Computed properties of HfZrTi2Se2Te6 (Pm)

HfZrTi2Se2Te6 was modelled from ZrTiSeTe3 (Pm; itself made from ZrTiTe4 by substitution) by making a 1 + 1 superlattice of Zr and Hf (100) planes (on the ordered crystal's own axes).

r2SCAN+D3(BJ): meta-GGA DFT (VASP), gave the structure
HSE06+D3(BJ): hybrid DFT (VASP), at the r2SCAN+D3(BJ) geometry
rev-vdW-DF2: plane-wave DFT (VASP), relaxed for itself
LDA: plane-wave DFT (GPAW), at the r2SCAN+D3(BJ) geometry

Computing times, on virtual CPUs of a shared Intel Xeon server
Method | k-points | One run
r2SCAN+D3(BJ) (VASP) | 8×5×2 | not given
r2SCAN+D3(BJ) (GPAW) | 8×5×2 | 3.7 min on 8 CPUs
rev-vdW-DF2 (VASP) | 8×5×2 | not given
LDA (GPAW) | 8×5×2 | 4.6 min on 4 CPUs
M11-L (VASP) | 8×5×2 | not given
r2SCAN+rVV10 (VASP) | 8×5×2 | not given
HSE06+D3(BJ) (VASP) | 12×8×4 | not given
One run is the wall time to compute the 12-atom cell from scratch, at fixed geometry with those k-points, plus any analysis of its bands, orbitals and charges, which differs between methods. HSE06+D3(BJ) (VASP) takes its exact exchange from every second k-point along each axis.

HSE06+D3(BJ) tends to make a metal's bands too wide and its moments too large, so a GGA is often nearer to measurement. The density of states is a broadened average over interpolated bands, and can be 20% or more from the value at the Fermi level itself. The k-mesh alone can make changes of about 3% in the density of states, so its trend here is hardly resolved.

Monoclinic, Pm (No. 6), with a = 6.612 Å, b = 3.817 Å, c = 13.184 Å, β = 90.1°
Ti 1a (0.007, 0, 0.5060), 1a (0.007, 0, 0.0062)
Se 1b (0.159, 1/2, 0.6125), 1b (0.155, 1/2, 0.1134)
Hf 1b (0.492, 1/2, 0.5044)
Zr 1b (0.493, 1/2, 0.0049)
Te 1b (0.843, 1/2, 0.8733), 1b (0.841, 1/2, 0.3742), 1a (0.323, 0, 0.8650), 1a (0.326, 0, 0.3663), 1a (0.676, 0, 0.6358), 1a (0.679, 0, 0.1380)

Property | Method and value
Formation energy (eV/atom) | r2SCAN+D3(BJ) gives −1.033, rev-vdW-DF2 gives −0.886
Volume per atom (Å³) | r2SCAN+D3(BJ) gives 27.73, rev-vdW-DF2 gives 26.97
Density of states within 0.4 eV of E_F (states/eV per atom) | r2SCAN+D3(BJ) gives 0.36, HSE06+D3(BJ) gives 0.22, rev-vdW-DF2 gives 0.44, LDA gives 0.44

It has no band gap in r2SCAN+D3(BJ). It has none in HSE06+D3(BJ) either.